Relaxed structures: Sn3SiGe4

One point defect at a time was put into Sn3SiGe4: Sn-on-Si antisite; Ge vacancy (site 2 of 4); Ge vacancy (site 3 of 4). The perfect cell has 32 atoms. Its lattice was held, and the atoms relaxed.

A neutral Sn-on-Si antisite in Sn3SiGe4 (P3m1), 32-atom cell, relaxed in PBE:
{"group": "P3m1", "cell": {"a": 8.572, "c": 14.053}, "sites": [["Ge", "1a", 0, 0, 0.0854], ["Ge", "1a", 0, 0, 0.6045], ["Ge", "1a", 0, 0, 0.9084], ["Ge", "1c", "2/3", "1/3", 0.6475], ["Ge", "3d", 0.0007, 0.5003, 0.0826], ["Ge", "3d", 0.1678, 0.3356, 0.65], ["Ge", "3d", 0.5001, 0.0002, 0.9073], ["Ge", "3d", 0.5003, 0.0005, 0.5929], ["Si", "3d", 0.0005, 0.5002, 0.4199], ["Sn", "1a", 0, 0, 0.4186], ["Sn", "1b", "1/3", "2/3", 0.1508], ["Sn", "1b", "1/3", "2/3", 0.3561], ["Sn", "1c", "2/3", "1/3", 0.8401], ["Sn", "3d", 0.1672, 0.3345, 0.8415], ["Sn", "3d", 0.3363, 0.1681, 0.1494], ["Sn", "3d", 0.3504, 0.1752, 0.3526]]}

A neutral Ge vacancy (site 2 of 4) in Sn3SiGe4 (P3m1), 32-atom cell, relaxed in PBE:
{"group": "P3m1", "cell": {"a": 8.572, "c": 14.053}, "sites": [["Ge", "1a", 0, 0, 0.5916], ["Ge", "1a", 0, 0, 0.9506], ["Ge", "1c", "2/3", "1/3", 0.6481], ["Ge", "3d", 0.0051, 0.5026, 0.9063], ["Ge", "3d", 0.1651, 0.3301, 0.6491], ["Ge", "3d", 0.5002, 0.0004, 0.5926], ["Ge", "3d", 0.5028, 0.0055, 0.0828], ["Si", "1a", 0, 0, 0.4186], ["Si", "3d", 0.0008, 0.5004, 0.4178], ["Sn", "1b", "1/3", "2/3", 0.146], ["Sn", "1b", "1/3", "2/3", 0.353], ["Sn", "1c", "2/3", "1/3", 0.8417], ["Sn", "3d", 0.157, 0.314, 0.8454], ["Sn", "3d", 0.2996, 0.1498, 0.1421], ["Sn", "3d", 0.3321, 0.1661, 0.3527]]}

A neutral Ge vacancy (site 3 of 4) in Sn3SiGe4 (P3m1), 32-atom cell, relaxed in PBE:
{"group": "P3m1", "cell": {"a": 8.572, "c": 14.053}, "sites": [["Ge", "1a", 0, 0, 0.0409], ["Ge", "1a", 0, 0, 0.5939], ["Ge", "1c", "2/3", "1/3", 0.6504], ["Ge", "3d", 0.003, 0.5015, 0.9106], ["Ge", "3d", 0.1661, 0.3322, 0.6515], ["Ge", "3d", 0.5008, 0.0016, 0.5942], ["Ge", "3d", 0.5029, 0.0058, 0.0871], ["Si", "1a", 0, 0, 0.4207], ["Si", "3d", 0.5001, 0.0003, 0.4193], ["Sn", "1b", "1/3", "2/3", 0.1498], ["Sn", "1b", "1/3", "2/3", 0.3561], ["Sn", "1c", "2/3", "1/3", 0.8446], ["Sn", "3d", 0.1545, 0.3089, 0.8479], ["Sn", "3d", 0.3123, 0.1561, 0.1461], ["Sn", "3d", 0.3308, 0.1654, 0.3554]]}
